Relaxed structures: Pb3GeTeSe3

In Pb3GeTeSe3, every Ge atom was replaced by Cd or Sn. Each began in the structure of Pb3GeTeSe3, and the atoms and the lattice relaxed within its symmetry.

Pb3GeTeSe3 (Cm), relaxed in r2SCAN (our DFT code):
{"group": "Cm", "cell": {"a": 8.889, "b": 8.859, "c": 6.168, "beta": 90.05}, "sites": [["Ge", "2a", 0.0321, 0, 0.5077], ["Pb", "2a", 0.4927, 0, 0.4968], ["Pb", "4b", 0.2434, 0.2414, 0.9977], ["Se", "2a", 0.4832, 0, 0.0137], ["Se", "4b", 0.2193, 0.2203, 0.5123], ["Te", "2a", 0.4825, 0.5, 0.0458]]}

SnPb3TeSe3 (Cm), relaxed in r2SCAN (our DFT code):
{"group": "Cm", "cell": {"a": 8.982, "b": 8.851, "c": 6.239, "beta": 90.47}, "sites": [["Pb", "2a", 0.4985, 0.5, 0.4966], ["Pb", "4b", 0.2545, 0.2397, 0.9945], ["Se", "2a", 0.0203, 0, 0.984], ["Se", "4b", 0.2763, 0.2358, 0.4863], ["Sn", "2a", 0.4837, 0, 0.4888], ["Te", "2a", 0.02, 0.5, 0.9851]]}

SnPb3TeSe3 (Cm), relaxed in PBEsol (CP2K):
{"group": "Cm", "cell": {"a": 8.855, "b": 8.822, "c": 6.219, "beta": 90.03}, "sites": [["Pb", "2a", 0.4952, 0, 0.5101], ["Pb", "4b", 0.2401, 0.2448, 0.01], ["Se", "2a", 0.4861, 0, 0.0107], ["Se", "4b", 0.2319, 0.2425, 0.5108], ["Sn", "2a", 0.0091, 0, 0.5105], ["Te", "2a", 0.4815, 0.5, 0.0111]]}

CdPb3TeSe3 (Cm), held on the lattice of Pb3GeTeSe3, relaxed in PBE (our DFT code):
{"group": "Cm", "cell": {"a": 8.955, "b": 8.899, "c": 6.211, "beta": 90.07}, "sites": [["Cd", "2a", 0.0581, 0, 0.482], ["Pb", "2a", 0.4953, 0, 0.5129], ["Pb", "4b", 0.2354, 0.2433, 0.0083], ["Se", "2a", 0.4727, 0, 0.0169], ["Se", "4b", 0.2238, 0.2499, 0.519], ["Te", "2a", 0.4715, 0.5, 0.0173]]}
